Orthorhombic SrIrZn from first principles

SrIrZn was modelled from SrRhZn (Imma) by replacing Rh by Ir.

We optimised the atoms and lattice with plane-wave r2SCAN in our DFT code, keeping the symmetry. For comparison we relaxed it with PBEsol (our DFT code).

Computing times, on virtual CPUs of a shared AMD EPYC server
Method | k-points | One run
r2SCAN (our DFT code) | 8×8×8 | 69 s on 1 CPU
PBEsol (our DFT code) | 8×8×8 | 49 s on 1 CPU
MS-B86bl (VASP) | 8×8×8 | not given
revTPSS (VASP) | 8×8×8 | not given
HSE06 (our DFT code) | 7×7×7 | 50 s on 6 CPUs
HISS+SOC (our DFT code) | 7×7×7 | 3.7 min on 16 CPUs
One run is the wall time to compute the 6-atom cell from scratch, at fixed geometry with those k-points, plus any analysis of its bands, orbitals and charges, which differs between methods.

The plasma energy is the unscreened one, from the bands' slopes on the Fermi surface, which was sampled on a fine grid of its own, and not on the k-mesh. It is not the plasmon's energy, which is shifted by transitions between bands. Among metals that have been measured, Drude fits to optical data mostly come within 10% of such values for simple and noble metals. They are up to about 40% lower for transition metals and their compounds, and lower still for strongly correlated ones. The mean over directions is a root mean square. Spin-orbit coupling can matter with Ir: in tests on metals with 5d elements, it lowered the plasma energy by 5% typically and 17% at most. The product ρλ of resistivity and mean free path follows from the Fermi surface alone, which was sampled on a fine grid of its own, and not on the k-mesh. It assumes one mean free path λ for all electrons, and gives neither ρ nor λ by itself. The smaller it is, the less resistivity a thin film's or wire's surfaces add. As a guide to real films it is rough: among metals that have been measured, fits to resistivity against thickness match it for some, and are larger for most, at times tenfold. The mean over directions is a harmonic one. Spin-orbit coupling can matter with Ir: in tests on W and Pt, it raised ρλ by 10 to 25%.

Method | Formation energy (eV/atom) | Volume per atom (Å³) | Drude plasma energy (mean over directions), in eV | Resistivity times mean free path, ρλ (mean over directions), in 10⁻¹⁶ Ω m²
r2SCAN | −0.296 | 19.46 | 3.34 | 19.3
PBEsol | −0.236 | 18.95 | 3.31 | 18.0

It has no band gap in r2SCAN. It has none in HSE06 or HISS+SOC either.

At 0 K, PBEsol in the program VASP finds no imaginary vibration at the zone centre, though the machine-learned potential PET-OMat-S finds it unstable, with imaginary vibration at the zone centre (down to 40i cm⁻¹).

The crystal is orthorhombic (Imma). Its primitive cell in fractional coordinates:
a, b, c = 5.439, 5.439, 5.439 Å; α, β, γ = 119.72°, 116.38°, 93.44°
Zn 0.5 0.5 0.5
Zn 0.5 0 0
Sr 0.8843 0.6343 0.25
Sr 0.1157 0.3657 0.75
Ir 0 0 0
Ir 0.5 0 0.5